Relaxed structures: CuAl2

One point defect at a time was put into CuAl2: Cu vacancy; Al-on-Cu antisite. The perfect cell has 36 atoms. Its lattice was held, and the atoms relaxed.

A neutral Cu vacancy in CuAl2 (Cmmm), 36-atom cell, relaxed in PBEsol (VASP):
{"group": "Amm2", "cell": {"a": 7.58, "b": 11.652, "c": 11.632}, "sites": [["Al", "2a", 0, 0, 0.3298], ["Al", "2b", 0.5, 0, 0.3394], ["Al", "4c", 0.2393, 0, 0.5063], ["Al", "4c", 0.2483, 0, 0.8323], ["Al", "4c", 0.2555, 0, 0.1622], ["Al", "4d", 0, 0.1671, 0.8353], ["Al", "4e", 0.5, 0.1667, 0.8323], ["Al", "8f", 0.2453, 0.1665, 0.6622], ["Al", "8f", 0.2518, 0.1663, 0.3338], ["Al", "8f", 0.255, 0.1664, 0.005], ["Cu", "2a", 0, 0, 0.0001], ["Cu", "2b", 0.5, 0, 0.6652], ["Cu", "2b", 0.5, 0, 0.9969], ["Cu", "4d", 0, 0.1665, 0.1651], ["Cu", "4d", 0, 0.171, 0.4967], ["Cu", "4e", 0.5, 0.1645, 0.5017], ["Cu", "4e", 0.5, 0.17, 0.1673]]}

A neutral Al-on-Cu antisite in CuAl2 (Cmmm), 36-atom cell, relaxed in PBEsol (VASP):
{"group": "Amm2", "cell": {"a": 7.58, "b": 11.652, "c": 11.632}, "sites": [["Al", "2a", 0, 0, 0.3431], ["Al", "2a", 0, 0, 0.6545], ["Al", "2b", 0.5, 0, 0.3226], ["Al", "4c", 0.2389, 0, 0.1625], ["Al", "4c", 0.2514, 0, 0.8352], ["Al", "4c", 0.2732, 0, 0.5024], ["Al", "4d", 0, 0.1677, 0.8328], ["Al", "4e", 0.5, 0.167, 0.837], ["Al", "8f", 0.2498, 0.166, 0.005], ["Al", "8f", 0.2509, 0.1665, 0.3337], ["Al", "8f", 0.2587, 0.1686, 0.662], ["Cu", "2a", 0, 0, 0.9989], ["Cu", "2b", 0.5, 0, 0.0028], ["Cu", "2b", 0.5, 0, 0.6716], ["Cu", "4d", 0, 0.1686, 0.5], ["Cu", "4d", 0, 0.169, 0.1661], ["Cu", "4e", 0.5, 0.164, 0.166], ["Cu", "4e", 0.5, 0.1712, 0.4997]]}
